Relaxed structures: Sr2HfAlO6

In Sr2HfAlO6, one Sr atom in 8 was replaced by Ca or Zr. All runs used one cell of 40 atoms, in which the atoms and the lattice relaxed.

Sr2HfAlO6 (Fm-3m), relaxed in PBEsol:
{"group": "Fm-3m", "cell": {"a": 7.884}, "sites": [["Al", "4a", 0, 0, 0], ["Hf", "4b", 0, 0, 0.5], ["O", "24e", 0, 0, 0.2399], ["Sr", "8c", 0.25, 0.25, 0.25]]}

Sr2HfAlO6 (Fm-3m), relaxed in r2SCAN+D3(BJ):
{"group": "Fm-3m", "cell": {"a": 7.882}, "sites": [["Al", "4a", 0, 0, 0], ["Hf", "4b", 0, 0, 0.5], ["O", "24e", 0, 0, 0.2395], ["Sr", "8c", 0.25, 0.25, 0.25]]}

Sr2HfAlO6 (Fm-3m), relaxed in HSE06:
{"group": "Fm-3m", "cell": {"a": 7.903}, "sites": [["Al", "4a", 0, 0, 0], ["Hf", "4b", 0, 0, 0.5], ["O", "24e", 0, 0, 0.2398], ["Sr", "8c", 0.25, 0.25, 0.25]]}

Sr2HfAlO6 (Fm-3m), relaxed in HSEsol:
{"group": "Fm-3m", "cell": {"a": 7.841}, "sites": [["Al", "4a", 0, 0, 0], ["Hf", "4b", 0, 0, 0.5], ["O", "24e", 0, 0, 0.2397], ["Sr", "8c", 0.25, 0.25, 0.25]]}

Ca substituting for Sr in Sr2HfAlO6 (Fm-3m), 1 in 8, relaxed in r2SCAN:
{"group": "P-43m", "cell": {"a": 7.891}, "sites": [["Al", "4e", 0.2505, 0.2505, 0.7495], ["Ca", "1b", 0.5, 0.5, 0.5], ["Hf", "4e", 0.2507, 0.2507, 0.2507], ["O", "12i", 0.0103, 0.2507, 0.7493], ["O", "12i", 0.2519, 0.2519, 0.5104], ["Sr", "1a", 0, 0, 0], ["Sr", "3c", 0, 0.5, 0.5], ["Sr", "3d", 0, 0, 0.5]]}

Ca substituting for Sr in Sr2HfAlO6 (Fm-3m), 1 in 8, relaxed in PBEsol:
{"group": "P-43m", "cell": {"a": 7.871}, "sites": [["Al", "4e", 0.2504, 0.2504, 0.7496], ["Ca", "1b", 0.5, 0.5, 0.5], ["Hf", "4e", 0.2507, 0.2507, 0.2507], ["O", "12i", 0.0102, 0.2507, 0.7493], ["O", "12i", 0.2518, 0.2518, 0.5103], ["Sr", "1a", 0, 0, 0], ["Sr", "3c", 0, 0.5, 0.5], ["Sr", "3d", 0, 0, 0.5]]}

Ca substituting for Sr in Sr2HfAlO6 (Fm-3m), 1 in 8, relaxed in r2SCAN+D3(BJ):
{"group": "P-43m", "cell": {"a": 7.868}, "sites": [["Al", "4e", 0.2505, 0.2505, 0.7495], ["Ca", "1b", 0.5, 0.5, 0.5], ["Hf", "4e", 0.2507, 0.2507, 0.2507], ["O", "12i", 0.0105, 0.2508, 0.7492], ["O", "12i", 0.2519, 0.2519, 0.5106], ["Sr", "1a", 0, 0, 0], ["Sr", "3c", 0, 0.5, 0.5], ["Sr", "3d", 0, 0, 0.5]]}

Ca substituting for Sr in Sr2HfAlO6 (Fm-3m), 1 in 8, relaxed in HSE06:
{"group": "P-43m", "cell": {"a": 7.889}, "sites": [["Al", "4e", 0.2505, 0.2505, 0.7495], ["Ca", "1b", 0.5, 0.5, 0.5], ["Hf", "4e", 0.2507, 0.2507, 0.2507], ["O", "12i", 0.0102, 0.2507, 0.7493], ["O", "12i", 0.2519, 0.2519, 0.5103], ["Sr", "1a", 0, 0, 0], ["Sr", "3c", 0, 0.5, 0.5], ["Sr", "3d", 0, 0, 0.5]]}

Ca substituting for Sr in Sr2HfAlO6 (Fm-3m), 1 in 8, relaxed in HSEsol:
{"group": "P-43m", "cell": {"a": 7.828}, "sites": [["Al", "4e", 0.2504, 0.2504, 0.7496], ["Ca", "1b", 0.5, 0.5, 0.5], ["Hf", "4e", 0.2507, 0.2507, 0.2507], ["O", "12i", 0.0104, 0.2507, 0.7493], ["O", "12i", 0.2518, 0.2518, 0.5105], ["Sr", "1a", 0, 0, 0], ["Sr", "3c", 0, 0.5, 0.5], ["Sr", "3d", 0, 0, 0.5]]}
